Orthorhombic LuGeSi from first principles

LuGeSi was built from YGeSi (Cmcm) by replacing Y by Lu.

Method
We optimised the atoms and lattice with plane-wave PBEsol in our DFT code, keeping the symmetry. For comparison we relaxed it with the hybrid HSE06 (our DFT code) and the machine-learned potential MACE-MPA-0.

Computing times, on virtual CPUs of a shared AMD EPYC server
Method | k-points | One run
PBEsol (our DFT code) | 11×10×10 | 1.9 min on 1 CPU
v2-sregTM (VASP) | 11×10×10 | not given
r2SCAN (our DFT code) | 11×10×10 | 80 s on 1 CPU
HSE06 (our DFT code) | 9×8×8 | 44 s on 8 CPUs
HISS (our DFT code) | 9×8×8 | 2.7 min on 16 CPUs
MACE-MPA-0 | n/a | under 1 s on 1 CPU
One run is the wall time to compute the 6-atom cell from scratch, at fixed geometry with those k-points, plus any analysis of its bands, orbitals and charges, which differs between methods.

HSE06 tends to make a metal's bands too wide and its moments too large, so a GGA is often nearer to measurement. The density of states is a broadened average over interpolated bands, and can be 20% or more from the value at the Fermi level itself.

Structure
data_LuGeSi
_symmetry_space_group_name_H-M 'Cmcm'
_symmetry_Int_Tables_number 63
_cell_length_a 3.918
_cell_length_b 15.146
_cell_length_c 3.752
_cell_angle_alpha 90
_cell_angle_beta 90
_cell_angle_gamma 90
loop_
_atom_site_label
_atom_site_fract_x
_atom_site_fract_y
_atom_site_fract_z
Si1 0 0.5498 0.25
Ge1 0 0.2523 0.25
Lu1 0 0.1009 0.75

Properties
Formation energy (eV/atom): PBEsol gives −0.615, HSE06 gives −0.552, MACE-MPA-0 gives −0.566
Volume per atom (Å³): PBEsol gives 18.55, HSE06 gives 19.39, MACE-MPA-0 gives 19.41
Bulk modulus (GPa): PBEsol gives 88, HSE06 gives 84, MACE-MPA-0 gives 89
Density of states at E_F (states/eV per atom): PBEsol gives 0.36, HSE06 gives 0.32
Shear modulus (GPa): PBEsol gives 64, HSE06 gives 59, MACE-MPA-0 gives 55
Debye temperature from elasticity (K): PBEsol gives 345, HSE06 gives 335, MACE-MPA-0 gives 325

It has no band gap in PBEsol, and the states at the Fermi level are mainly Lu d and Ge p. It has none in HSE06 or HISS either.

Stability
At 0 K, PBEsol finds no imaginary vibration at the zone centre.